Relaxed structures: CdZn4Se4Te

In CdZn4Se4Te, a fraction x of the Se atoms was replaced by S. Every composition used one cell of 20 atoms with 8 of these sites, and the atoms and the lattice relaxed.

CdZn4Se4Te (C2), relaxed in r2SCAN (VASP):
{"group": "C2", "cell": {"a": 5.83, "b": 29.343, "c": 4.115, "beta": 134.83}, "sites": [["Cd", "2a", 0, 0.1937, 0], ["Se", "2b", 0, 0.0448, 0.5], ["Se", "2b", 0, 0.4517, 0.5], ["Se", "2b", 0, 0.6377, 0.5], ["Se", "2b", 0, 0.8586, 0.5], ["Te", "2b", 0, 0.2576, 0.5], ["Zn", "2a", 0, 0.4051, 0], ["Zn", "2a", 0, 0.5912, 0], ["Zn", "2a", 0, 0.8115, 0], ["Zn", "2a", 0, 0.9981, 0]]}

CdZn4Se4Te (C2), relaxed in PBEsol (VASP):
{"group": "C2", "cell": {"a": 5.801, "b": 29.149, "c": 4.093, "beta": 134.85}, "sites": [["Cd", "2a", 0, 0.1938, 0], ["Se", "2b", 0, 0.045, 0.5], ["Se", "2b", 0, 0.4517, 0.5], ["Se", "2b", 0, 0.638, 0.5], ["Se", "2b", 0, 0.8584, 0.5], ["Te", "2b", 0, 0.2574, 0.5], ["Zn", "2a", 0, 0.405, 0], ["Zn", "2a", 0, 0.5914, 0], ["Zn", "2a", 0, 0.8113, 0], ["Zn", "2a", 0, 0.9982, 0]]}

Cd2Zn8Se7STe2 (C2), relaxed in PBEsol (VASP):
{"group": "C2", "cell": {"a": 5.774, "b": 29.018, "c": 5.773, "beta": 90.26}, "sites": [["Cd", "4c", 0.2473, 0.4448, 0.2532], ["S", "2a", 0, 0.1088, 0], ["Se", "2a", 0, 0.294, 0], ["Se", "2a", 0, 0.7002, 0], ["Se", "2a", 0, 0.8891, 0], ["Se", "2b", 0, 0.2, 0.5], ["Se", "2b", 0, 0.3878, 0.5], ["Se", "2b", 0, 0.6082, 0.5], ["Se", "2b", 0, 0.7948, 0.5], ["Te", "2a", 0, 0.5089, 0], ["Te", "2b", 0, 0.009, 0.5], ["Zn", "4c", 0.2409, 0.0634, 0.2408], ["Zn", "4c", 0.2434, 0.1529, 0.7571], ["Zn", "4c", 0.2485, 0.7471, 0.7476], ["Zn", "4c", 0.2494, 0.8414, 0.2472]]}

Cd2Zn8Se3S5Te2 (C2), relaxed in PBEsol (VASP):
{"group": "C2", "cell": {"a": 5.667, "b": 28.436, "c": 5.668, "beta": 90.52}, "sites": [["Cd", "4c", 0.25, 0.4416, 0.253], ["S", "2a", 0, 0.1094, 0], ["S", "2a", 0, 0.8886, 0], ["S", "2b", 0, 0.1995, 0.5], ["S", "2b", 0, 0.3875, 0.5], ["S", "2b", 0, 0.6093, 0.5], ["Se", "2a", 0, 0.2953, 0], ["Se", "2a", 0, 0.6999, 0], ["Se", "2b", 0, 0.7954, 0.5], ["Te", "2a", 0, 0.5077, 0], ["Te", "2b", 0, 0.0088, 0.5], ["Zn", "4c", 0.2419, 0.2458, 0.2582], ["Zn", "4c", 0.2434, 0.153, 0.743], ["Zn", "4c", 0.248, 0.8442, 0.2476], ["Zn", "4c", 0.2484, 0.5648, 0.7523]]}

CdZn4SeS3Te (C2), relaxed in PBEsol (VASP):
{"group": "C2", "cell": {"a": 5.64, "b": 28.283, "c": 5.639, "beta": 90.51}, "sites": [["Cd", "4c", 0.2476, 0.9404, 0.7501], ["S", "2a", 0, 0.1103, 0], ["S", "2a", 0, 0.2954, 0], ["S", "2a", 0, 0.7012, 0], ["S", "2a", 0, 0.8858, 0], ["S", "2b", 0, 0.3868, 0.5], ["S", "2b", 0, 0.6095, 0.5], ["Se", "2b", 0, 0.2015, 0.5], ["Se", "2b", 0, 0.7952, 0.5], ["Te", "2a", 0, 0.5077, 0], ["Te", "2b", 0, 0.0077, 0.5], ["Zn", "4c", 0.2409, 0.342, 0.755], ["Zn", "4c", 0.2415, 0.6541, 0.2452], ["Zn", "4c", 0.2485, 0.0648, 0.2499], ["Zn", "4c", 0.2497, 0.748, 0.7656]]}

CdZn4S4Te (C2), relaxed in r2SCAN (VASP):
{"group": "C2", "cell": {"a": 5.622, "b": 28.13, "c": 3.961, "beta": 134.71}, "sites": [["Cd", "2a", 0, 0.8107, 0], ["S", "2b", 0, 0.1376, 0.5], ["S", "2b", 0, 0.3663, 0.5], ["S", "2b", 0, 0.5471, 0.5], ["S", "2b", 0, 0.9566, 0.5], ["Te", "2b", 0, 0.7419, 0.5], ["Zn", "2a", 0, 0.0021, 0], ["Zn", "2a", 0, 0.1837, 0], ["Zn", "2a", 0, 0.4116, 0], ["Zn", "2a", 0, 0.5925, 0]]}

CdZn4S4Te (started in C2), relaxed in PBEsol (VASP):
{"group": "Imm2", "cell": {"a": 3.932, "b": 3.966, "c": 27.991}, "sites": [["Cd", "2a", 0, 0, 0.8107], ["S", "2b", 0, 0.5, 0.0471], ["S", "2b", 0, 0.5, 0.4564], ["S", "2b", 0, 0.5, 0.6379], ["S", "2b", 0, 0.5, 0.866], ["Te", "2b", 0, 0.5, 0.2422], ["Zn", "2a", 0, 0, 0.002], ["Zn", "2a", 0, 0, 0.1838], ["Zn", "2a", 0, 0, 0.4114], ["Zn", "2a", 0, 0, 0.5926]]}
